Relaxed structures: ZrTi2N3

A uniaxial stress strained ZrTi2N3 along [100]. Positive strain is tensile. Indices refer to the conventional cell of the ordered crystal (I4/mmm). On the cubic axes of the simpler crystal in which Ti and Zr aren't told apart, [100] is of the type <110>. The atoms and the rest of the lattice relaxed, so that the only stress is the imposed one.

ZrTi2N3 (I4/mmm), -1.5% uniaxial strain along [100], relaxed in PBEsol (Quantum ESPRESSO):
{"group": "Immm", "cell": {"a": 3.031, "b": 3.095, "c": 13.03}, "sites": [["N", "2c", 0, 0, 0.5], ["N", "4i", 0, 0, 0.17], ["Ti", "4i", 0, 0, 0.3267], ["Zr", "2a", 0, 0, 0]]}

ZrTi2N3 (I4/mmm), -3% uniaxial strain along [100], relaxed in PBEsol (Quantum ESPRESSO):
{"group": "Immm", "cell": {"a": 2.985, "b": 3.115, "c": 13.05}, "sites": [["N", "2c", 0, 0, 0.5], ["N", "4i", 0, 0, 0.1699], ["Ti", "4i", 0, 0, 0.3266], ["Zr", "2a", 0, 0, 0]]}

ZrTi2N3 (I4/mmm), -4.5% uniaxial strain along [100], relaxed in PBEsol (Quantum ESPRESSO):
{"group": "Immm", "cell": {"a": 2.939, "b": 3.136, "c": 13.067}, "sites": [["N", "2c", 0, 0, 0.5], ["N", "4i", 0, 0, 0.17], ["Ti", "4i", 0, 0, 0.3267], ["Zr", "2a", 0, 0, 0]]}

ZrTi2N3 (I4/mmm), -4.5% uniaxial strain along [100], relaxed in PBE (VASP):
{"group": "Immm", "cell": {"a": 2.968, "b": 3.164, "c": 13.226}, "sites": [["N", "2c", 0, 0, 0.5], ["N", "4i", 0, 0, 0.1694], ["Ti", "4i", 0, 0, 0.3257], ["Zr", "2a", 0, 0, 0]]}

ZrTi2N3 (I4/mmm), -4.5% uniaxial strain along [100], other dimensions held, relaxed in PBEsol (Quantum ESPRESSO):
{"group": "Immm", "cell": {"a": 2.939, "b": 3.077, "c": 13.007}, "sites": [["N", "2c", 0, 0, 0.5], ["N", "4i", 0, 0, 0.17], ["Ti", "4i", 0, 0, 0.3269], ["Zr", "2a", 0, 0, 0]]}
